Relaxed structures: Ag2SnTe3

Films of Ag2SnTe3 with (010) faces were cut to different thicknesses. Each has the bulk's composition, and bare surfaces. Indices refer to the conventional cell of the ordered crystal (Fdd2). On the cubic axes of the simpler crystal in which Ag and Sn aren't told apart, (010) is of the type {110}. The in-plane lattice was held at the bulk's, and all atoms relaxed.

The (010) surface of Ag2SnTe3 (Fdd2), 6.8 Å film, relaxed in PBEsol:
12
Lattice="7.7875 0.0019 0 -2.5393 7.3618 0 0 0 17.6082" pbc="T T F"
Te 4.006 2.678 6.306
Te -1.137 6.384 6.305
Sn 3.657 0.171 7.342
Ag 6.208 3.906 7.364
Te 0.367 2.513 8.773
Ag 3.075 3.36 8.804
Te 2.993 6.196 8.836
Ag -2.084 7.038 8.804
Ag 3.582 0.221 10.244
Sn 6.28 3.851 10.266
Te 4.024 2.703 11.302
Te -1.158 6.355 11.303

The (010) surface of Ag2SnTe3 (Fdd2), 13.5 Å film, relaxed in PBEsol:
24
Lattice="7.7875 0.0019 0 -2.5393 7.3618 0 0 0 24.3823" pbc="T T F"
Te -1.186 6.126 6.319
Te 3.743 2.605 6.449
Ag 6.022 3.676 7.384
Sn 3.44 0.086 7.468
Ag 0.513 0.065 8.554
Te 0.36 2.777 8.841
Ag 2.973 3.812 8.786
Te 3.063 6.521 8.876
Ag 1.327 7.089 10.926
Te 4.114 2.563 10.992
Sn -1.022 3.647 11.071
Te -1.322 6.407 11.058
Sn 2.872 3.648 13.312
Te 2.571 6.408 13.324
Te 0.22 2.562 13.391
Ag 5.22 7.09 13.456
Te 4.254 2.778 15.541
Te -0.83 6.521 15.506
Ag -0.92 3.811 15.597
Ag 4.407 0.066 15.828
Sn 7.333 0.087 16.914
Ag 2.128 3.675 16.999
Te -0.151 2.604 17.933
Te 2.708 6.126 18.064

The (010) surface of Ag2SnTe3 (Fdd2), 20.3 Å film, relaxed in PBEsol:
36
Lattice="7.7875 0.0019 0 -2.5393 7.3618 0 0 0 31.1564" pbc="T T F"
Te -1.147 6.094 6.319
Te 3.728 2.608 6.532
Ag 6.025 3.67 7.425
Sn 3.433 0.079 7.536
Ag 0.528 0.09 8.508
Te 3.115 6.51 8.844
Te 0.361 2.781 8.896
Ag 2.977 3.805 8.879
Ag 1.3 7.072 10.8
Te -1.327 6.395 11.013
Te 4.066 2.56 11.106
Sn -1.066 3.631 11.11
Te 2.559 6.487 13.224
Ag 5.203 7.153 13.336
Te 0.178 2.586 13.447
Sn 2.811 3.741 13.386
Te -1.136 6.383 15.524
Te 4.007 2.675 15.633
Ag -1.242 3.661 15.578
Ag 1.448 7.296 15.578
Te 0.238 2.67 17.71
Ag 2.809 3.793 17.82
Sn 5.254 7.168 17.77
Te 2.575 6.51 17.933
Sn -1.156 3.505 20.047
Te -1.009 6.364 20.05
Te 3.934 2.851 20.143
Ag 4.151 0.147 20.356
Te 0.113 2.434 22.261
Te 2.735 5.977 22.312
Ag 5.247 6.99 22.278
Ag 2.712 3.154 22.648
Sn 3.669 0.411 23.621
Ag -1.418 4.151 23.731
Te -1.164 6.669 24.625
Te 4.276 2.78 24.837
